Crystal record: TmFeBi3 (Pbcm)

The starting structure is that of SmCrSb3 (Pbcm), with Sm replaced by Tm, Cr replaced by Fe, and Sb replaced by Bi.

VASP relaxed the atoms and the lattice in PBE, with PBE PAW potentials (Fe_pv, Tm_3, Bi), a 520 eV cutoff, Gaussian smearing of 0.1 eV and 2×4×4 k-points along the computed cell's own vectors. The spins are collinear and spin–orbit coupling is left out, so no moment has an orbital part. An atom's moment is the part within a sphere round it, so the atoms' moments needn't add up to the cell's. In a test, such moments on V to Ni lay typically 0.2 to 0.4 μB from measured ordered moments. In a test, a search of spin orders like the one below ended with antiparallel spins for three in four known antiferromagnets, and with parallel ones for seven in eight ferromagnets.

Computing times, on virtual CPUs of a shared server
Method | k-points | Work | Runs | Total CPU time
PBE (VASP) | 2×4×4 | 1 cell of 20 atoms, relaxed | 10 | 10 h
A total includes any relaxation, mostly from another method's geometry, and further runs for band edges, spin states, other properties or references, whose cells and meshes can differ.

A machine-learned potential finds that the relaxed structure, once disturbed, distorts and gains about 12 meV per atom or more. The 4f electrons of Tm are frozen in the core, as in Tm³⁺, so no computed moment includes theirs. By Hund's rules the free ion has 7 μB, from spin and orbit together, and a crystal's field can lower that. The PBE formation energy is against the pure elements, each relaxed by the same method, and has no fitted corrections. In a test on known compounds, such values lay typically 0.05 eV per atom from measured enthalpies, and over 0.18 in one case of ten. It doesn't show whether the crystal is stable against other compounds.

The crystal is orthorhombic (Pbcm). Its 20-atom cell in fractional coordinates:
a, b, c = 12.634, 6.468, 6.266 Å; α, β, γ = 90°, 90°, 90°
Fe 0.1153 0.75 0
Fe 0.8847 0.25 0
Fe 0.8847 0.25 0.5
Fe 0.1153 0.75 0.5
Tm 0.6985 0.4808 0.25
Tm 0.3015 0.5192 0.75
Tm 0.3015 0.9808 0.25
Tm 0.6985 0.0192 0.75
Bi 0.5007 0.75 0
Bi 0.4993 0.25 0
Bi 0.4993 0.25 0.5
Bi 0.5007 0.75 0.5
Bi 0.9463 0.5916 0.25
Bi 0.0537 0.4084 0.75
Bi 0.0537 0.0916 0.25
Bi 0.9463 0.9084 0.75
Bi 0.7635 0.986 0.25
Bi 0.2365 0.014 0.75
Bi 0.2365 0.486 0.25
Bi 0.7635 0.514 0.75

Spin moments in μB, without the 4f electrons of Tm, in the same order of atoms:
PBE: −2.27 2.27 −2.27 2.27 0.00 0.00 0.00 0.00 0.01 −0.01 0.01 −0.01 0.00 0.00 0.00 0.00 0.00 0.00 0.00 0.00

Property | Method and value
Net spin moment of the 20-atom cell, without the 4f electrons of Tm | PBE gives 0.01 μB
Formation energy | PBE gives −0.156 eV/atom
Volume | PBE gives 25.60 Å³ per atom

In PBE the state given has antiparallel spins that cancel, and no gap or one of under 0.1 eV. Its spins started with sizes of 3 μB on Fe. The crystal was first relaxed from a start with parallel spins, and two other patterns of signs were then tried at that geometry. The lower lay 18 meV per atom of Fe below the first state, so it was relaxed in its turn and is the one given. The first had parallel spins, with a net moment of 7.76 μB for this cell. An order that wasn't tried may lie lower. The relaxation kept the symmetry of the atoms and their starting spins. Any distortions of under 0.02 Å were then averaged out.